Relaxed structures: Li2CdIn

In Li2CdIn, every In atom was replaced by Mg or Tl. Each began in the structure of Li2CdIn, and the atoms and the lattice relaxed within its symmetry.

Li2CdIn (F-43m), relaxed in PBEsol (VASP):
{"group": "F-43m", "cell": {"a": 6.661}, "sites": [["Cd", "4d", 0.25, 0.25, 0.75], ["In", "4a", 0, 0, 0], ["Li", "4b", 0, 0, 0.5], ["Li", "4c", 0.25, 0.25, 0.25]]}

Li2CdIn (F-43m), relaxed in LDA (GPAW):
{"group": "F-43m", "cell": {"a": 6.535}, "sites": [["Cd", "4d", 0.25, 0.25, 0.75], ["In", "4a", 0, 0, 0], ["Li", "4b", 0, 0, 0.5], ["Li", "4c", 0.25, 0.25, 0.25]]}

Li2CdMg (F-43m), relaxed in PBEsol (VASP):
{"group": "F-43m", "cell": {"a": 6.696}, "sites": [["Cd", "4d", 0.25, 0.25, 0.75], ["Li", "4b", 0, 0, 0.5], ["Li", "4c", 0.25, 0.25, 0.25], ["Mg", "4a", 0, 0, 0]]}

Li2CdMg (F-43m), relaxed in r2SCAN (GPAW):
{"group": "F-43m", "cell": {"a": 6.755}, "sites": [["Cd", "4d", 0.25, 0.25, 0.75], ["Li", "4b", 0, 0, 0.5], ["Li", "4c", 0.25, 0.25, 0.25], ["Mg", "4a", 0, 0, 0]]}

Li2CdTl (F-43m), relaxed in PBEsol (VASP):
{"group": "F-43m", "cell": {"a": 6.741}, "sites": [["Cd", "4d", 0.25, 0.25, 0.75], ["Li", "4b", 0, 0, 0.5], ["Li", "4c", 0.25, 0.25, 0.25], ["Tl", "4a", 0, 0, 0]]}

Li2CdTl (F-43m), relaxed in LDA (GPAW):
{"group": "F-43m", "cell": {"a": 6.61}, "sites": [["Cd", "4d", 0.25, 0.25, 0.75], ["Li", "4b", 0, 0, 0.5], ["Li", "4c", 0.25, 0.25, 0.25], ["Tl", "4a", 0, 0, 0]]}

Li2CdTl (F-43m), relaxed in r2SCAN (GPAW):
{"group": "F-43m", "cell": {"a": 6.785}, "sites": [["Cd", "4d", 0.25, 0.25, 0.75], ["Li", "4b", 0, 0, 0.5], ["Li", "4c", 0.25, 0.25, 0.25], ["Tl", "4a", 0, 0, 0]]}
